Relaxed structures: Hf4NbC5

The amount of O in Hf4NbC5 was varied, by putting it in place of one C atom (next to 5 Hf and 1 Nb) in cells of 20 and 10 atoms. In each cell the atoms and the lattice relaxed.

Hf4NbC5 (I4/mmm), relaxed in SCAN (VASP):
{"group": "I4/mmm", "cell": {"a": 3.242, "c": 22.871}, "sites": [["C", "2a", 0, 0, 0], ["C", "4e", 0, 0, 0.1995], ["C", "4e", 0, 0, 0.4022], ["Hf", "4e", 0, 0, 0.0993], ["Hf", "4e", 0, 0, 0.3002], ["Nb", "2b", 0, 0, 0.5]]}

Hf4NbC5 (I4/mmm), relaxed in PW91 (SIESTA):
{"group": "I4/mmm", "cell": {"a": 3.269, "c": 23.053}, "sites": [["C", "2a", 0, 0, 0], ["C", "4e", 0, 0, 0.1995], ["C", "4e", 0, 0, 0.4024], ["Hf", "4e", 0, 0, 0.0991], ["Hf", "4e", 0, 0, 0.3003], ["Nb", "2b", 0, 0, 0.5]]}

O substituting for C (next to 5 Hf and 1 Nb) in Hf4NbC5 (I4/mmm), 10% O, relaxed in PBEsol (VASP):
20
Lattice="3.223 3.223 0 3.2227 -3.2227 0 1.6115 1.6115 -11.443" pbc="T T T"
C 1.611 1.611 -11.44
C 4.834 1.612 -11.436
Hf 1.611 1.611 -9.17
Hf 4.834 1.612 -9.168
C 3.223 3.223 -9.192
O 3.223 0 -9.141
C 1.611 1.611 -6.91
C 4.834 1.612 -6.914
Hf 3.223 3.223 -6.869
Hf 3.223 0 -6.782
C 3.223 0 -4.585
C 3.223 3.223 -4.573
Hf 1.611 1.611 -4.543
Hf 4.834 1.612 -4.54
Hf 3.223 0 -2.269
Hf 3.223 3.223 -2.278
C 1.611 1.611 -2.247
C 4.834 1.612 -2.235
Nb 4.834 1.612 -0.129
Nb 1.611 1.611 -0.012

O substituting for C (next to 5 Hf and 1 Nb) in Hf4NbC5 (I4/mmm), 10% O, relaxed in SCAN (VASP):
20
Lattice="3.2306 3.2306 0 3.2303 -3.2303 0 1.6153 1.6153 -11.465" pbc="T T T"
C 1.615 1.615 -11.458
C 4.846 1.615 -11.455
O 3.23 0 -9.159
Hf 1.615 1.615 -9.185
Hf 4.846 1.615 -9.184
C 3.231 3.231 -9.204
C 1.615 1.615 -6.929
C 4.846 1.615 -6.932
Hf 3.231 3.231 -6.877
Hf 3.23 0 -6.781
C 3.23 0 -4.601
C 3.231 3.231 -4.582
Hf 1.615 1.615 -4.544
Hf 4.846 1.615 -4.544
Hf 3.23 0 -2.272
C 1.615 1.615 -2.257
Hf 3.231 3.231 -2.283
C 4.846 1.615 -2.247
Nb 4.846 1.615 -0.14
Nb 1.615 1.615 -0.015

O substituting for C (next to 5 Hf and 1 Nb) in Hf4NbC5 (I4/mmm), 10% O, relaxed in PW91 (SIESTA):
20
Lattice="3.2586 3.2586 0 3.2577 -3.2577 0 1.6293 1.6293 -11.5719" pbc="T T T"
C 1.629 1.629 -11.569
C 4.887 1.63 -11.565
Hf 1.629 1.629 -9.277
Hf 4.887 1.63 -9.274
C 3.259 3.259 -9.295
O 3.258 0 -9.246
C 1.629 1.629 -6.988
C 4.887 1.63 -6.992
Hf 3.259 3.259 -6.945
Hf 3.258 0 -6.843
C 3.258 0 -4.636
Hf 1.629 1.629 -4.588
Hf 4.887 1.63 -4.587
C 3.259 3.259 -4.623
Hf 3.258 0 -2.292
C 1.629 1.629 -2.274
C 4.887 1.63 -2.263
Hf 3.259 3.259 -2.303
Nb 4.887 1.63 -0.143
Nb 1.629 1.629 -0.016

O substituting for C (next to 5 Hf and 1 Nb) in Hf4NbC5 (I4/mmm), 20% O, relaxed in PBEsol (VASP):
10
Lattice="0 -3.2154 0 -3.2154 0 0 1.6077 -1.6077 -11.4576" pbc="T T T"
C -1.608 -1.608 -11.442
Hf -1.608 -1.608 -9.189
O 0 -3.215 -9.129
C -1.608 -1.608 -6.951
Hf 0 -3.215 -6.792
C 0 -3.215 -4.599
Hf -1.608 -1.608 -4.526
Hf 0 -3.215 -2.281
C -1.608 -1.608 -2.245
Nb -1.608 -1.608 -0.133

O substituting for C (next to 5 Hf and 1 Nb) in Hf4NbC5 (I4/mmm), 20% O, relaxed in SCAN (VASP):
10
Lattice="0 -3.2224 0 -3.2224 0 0 1.6112 -1.6112 -11.4851" pbc="T T T"
C -1.611 -1.611 -11.458
Hf -1.611 -1.611 -9.21
O 0 -3.222 -9.142
C -1.611 -1.611 -6.979
Hf 0 -3.222 -6.794
C 0 -3.222 -4.618
Hf -1.611 -1.611 -4.526
Hf 0 -3.222 -2.287
C -1.611 -1.611 -2.262
Nb -1.611 -1.611 -0.149

O substituting for C (next to 5 Hf and 1 Nb) in Hf4NbC5 (I4/mmm), 20% O, relaxed in PW91 (SIESTA):
10
Lattice="0 -3.2533 0 -3.2533 0 0 1.6267 -1.6267 -11.596" pbc="T T T"
C -1.627 -1.627 -11.578
Hf -1.627 -1.627 -9.304
O 0 -3.253 -9.239
C -1.627 -1.627 -7.038
Hf 0 -3.253 -6.859
C 0 -3.253 -4.653
Hf -1.627 -1.627 -4.572
Hf 0 -3.253 -2.309
C -1.627 -1.627 -2.277
Nb -1.627 -1.627 -0.151
